Relaxed structures: Nb2GeS

In Nb2GeS, every Ge atom was replaced by Si, Sn or Pb. Each began in the structure of Nb2GeS, and the atoms and the lattice relaxed within its symmetry.

Nb2SiS (Imm2), held on the lattice of Nb2GeS, relaxed in PBEsol (VASP):
{"group": "Imm2", "cell": {"a": 3.286, "b": 3.468, "c": 11.353}, "sites": [["Nb", "2a", 0, 0, 0.2521], ["Nb", "2b", 0, 0.5, 0.4974], ["S", "2b", 0, 0.5, 0.9181], ["Si", "2a", 0, 0, 0.6671]]}
